Relaxed structures: AlAs

Films of AlAs with (001) faces were cut to different thicknesses. Each has the bulk's composition, and bare surfaces. The in-plane lattice was held at the bulk's, and all atoms relaxed.

The (001) surface of AlAs (Pa-3), 3.5 Å film, relaxed in r2SCAN (VASP):
8
Lattice="6.968 0 0 0 6.968 0 0 0 14.5177" pbc="T T F"
As 4.194 1.089 6.176
As 6.258 4.573 6.176
Al 6.099 2.28 6.999
Al 4.353 5.764 6.999
Al 2.615 2.28 7.519
Al 0.869 5.764 7.519
As 0.71 1.089 8.342
As 2.774 4.573 8.342

The (001) surface of AlAs (Pa-3), 3.5 Å film, relaxed in PBEsol (VASP):
8
Lattice="6.946 0 0 0 6.946 0 0 0 14.5177" pbc="T T F"
As 4.177 1.085 6.129
As 6.242 4.558 6.129
Al 6.08 2.273 7.007
Al 4.339 5.746 7.007
Al 2.607 2.273 7.51
Al 0.866 5.746 7.51
As 0.704 1.085 8.389
As 2.769 4.558 8.389

The (001) surface of AlAs (Pa-3), 7.0 Å film, relaxed in r2SCAN (VASP):
16
Lattice="6.968 0 0 0 6.968 0 0 0 17.9928" pbc="T T F"
As 4.072 1.293 5.909
As 6.38 4.777 5.909
Al 6.025 2.485 6.619
Al 4.427 5.969 6.619
As 0.703 1.296 7.94
Al 2.966 2.274 7.857
As 2.781 4.78 7.94
Al 0.518 5.758 7.857
Al 6.45 1.21 10.136
As 4.187 2.188 10.053
Al 4.002 4.694 10.136
As 6.265 5.672 10.053
Al 2.541 0.999 11.374
Al 0.943 4.483 11.374
As 0.588 2.191 12.084
As 2.896 5.675 12.084

The (001) surface of AlAs (Pa-3), 7.0 Å film, relaxed in PBEsol (VASP):
16
Lattice="6.946 0 0 0 6.946 0 0 0 17.9928" pbc="T T F"
As 4.059 1.28 5.877
As 6.36 4.753 5.877
Al 5.986 2.482 6.671
Al 4.433 5.955 6.671
Al 2.982 2.26 7.846
Al 0.491 5.733 7.846
As 0.721 1.283 7.954
As 2.752 4.756 7.954
As 4.194 2.19 10.039
As 6.225 5.663 10.039
Al 6.455 1.213 10.147
Al 3.964 4.686 10.147
Al 2.513 0.991 11.322
Al 0.96 4.464 11.322
As 0.586 2.193 12.116
As 2.887 5.666 12.116

The (001) surface of AlAs (Pa-3), 10.4 Å film, relaxed in r2SCAN (VASP):
24
Lattice="6.968 0 0 0 6.968 0 0 0 21.4679" pbc="T T F"
As 4.53 0.972 6.246
As 5.922 4.456 6.246
Al 2.932 2.273 7.425
Al 0.552 5.757 7.425
Al 5.876 2.434 7.652
Al 4.576 5.918 7.652
As 0.966 1.111 8.097
As 2.518 4.595 8.097
As 4.436 2.479 9.856
As 6.016 5.963 9.856
Al 2.346 1.068 10.235
Al 1.138 4.552 10.235
Al 5.83 1.068 11.233
Al 4.622 4.552 11.233
As 0.952 2.479 11.612
As 2.532 5.963 11.612
As 4.45 1.111 13.371
As 6.002 4.595 13.371
Al 2.392 2.434 13.815
Al 1.092 5.918 13.815
Al 6.416 2.273 14.042
Al 4.036 5.757 14.042
As 1.046 0.972 15.222
As 2.438 4.456 15.222

The (001) surface of AlAs (Pa-3), 10.4 Å film, relaxed in PBEsol (VASP):
24
Lattice="6.946 0 0 0 6.946 0 0 0 21.4679" pbc="T T F"
As 4.553 0.973 6.219
As 5.866 4.446 6.219
Al 2.946 2.256 7.432
Al 0.527 5.729 7.432
Al 5.868 2.452 7.668
Al 4.551 5.925 7.668
As 0.959 1.103 8.121
As 2.514 4.576 8.121
As 4.421 2.469 9.838
As 5.998 5.942 9.838
Al 2.349 1.05 10.238
Al 1.124 4.523 10.238
Al 5.822 1.05 11.23
Al 4.597 4.523 11.23
As 0.948 2.469 11.63
As 2.525 5.942 11.63
As 4.432 1.103 13.347
As 5.987 4.576 13.347
Al 2.395 2.452 13.8
Al 1.078 5.925 13.8
Al 6.419 2.256 14.036
Al 4 5.729 14.036
As 1.08 0.973 15.249
As 2.393 4.446 15.249

The (001) surface of AlAs (Pa-3), 13.9 Å film, relaxed in r2SCAN (VASP):
32
Lattice="6.968 0 0 0 6.968 0 0 0 24.943" pbc="T T F"
As 4.544 0.944 6.255
As 5.908 4.428 6.255
Al 2.9 2.238 7.359
Al 0.584 5.722 7.359
Al 5.858 2.418 7.685
Al 4.594 5.902 7.685
As 0.95 1.073 8.053
As 2.534 4.557 8.053
As 4.461 2.464 9.896
As 5.991 5.948 9.896
Al 2.353 1.069 10.173
Al 1.131 4.553 10.173
Al 5.868 1.07 11.291
Al 4.584 4.554 11.291
As 0.981 2.476 11.549
As 2.503 5.96 11.549
As 4.465 1.008 13.394
As 5.987 4.492 13.394
Al 2.384 2.414 13.652
Al 1.1 5.898 13.652
Al 5.837 2.415 14.77
Al 4.615 5.899 14.77
As 0.977 1.02 15.047
As 2.507 4.504 15.047
As 4.434 2.411 16.89
As 6.018 5.895 16.89
Al 2.374 1.066 17.258
Al 1.11 4.55 17.258
Al 6.384 1.246 17.584
Al 4.068 4.73 17.584
As 1.06 2.54 18.688
As 2.424 6.024 18.688

The (001) surface of AlAs (Pa-3), 13.9 Å film, relaxed in PBEsol (VASP):
32
Lattice="6.946 0 0 0 6.946 0 0 0 24.943" pbc="T T F"
As 4.566 0.949 6.241
As 5.853 4.422 6.241
Al 2.922 2.222 7.395
Al 0.551 5.695 7.395
Al 5.852 2.44 7.708
Al 4.567 5.913 7.708
As 0.942 1.07 8.089
As 2.531 4.544 8.089
As 4.44 2.457 9.884
As 5.979 5.93 9.884
Al 2.345 1.058 10.19
Al 1.128 4.531 10.19
Al 5.864 1.056 11.284
Al 4.555 4.529 11.284
As 0.969 2.477 11.583
As 2.504 5.95 11.583
As 4.442 0.996 13.36
As 5.977 4.469 13.36
Al 2.391 2.417 13.659
Al 1.082 5.89 13.659
Al 5.818 2.415 14.753
Al 4.601 5.888 14.753
As 0.967 1.016 15.059
As 2.506 4.489 15.059
As 4.415 2.403 16.854
As 6.004 5.876 16.854
Al 2.379 1.033 17.235
Al 1.094 4.506 17.235
Al 6.395 1.251 17.548
Al 4.024 4.724 17.548
As 1.093 2.524 18.702
As 2.38 5.997 18.702
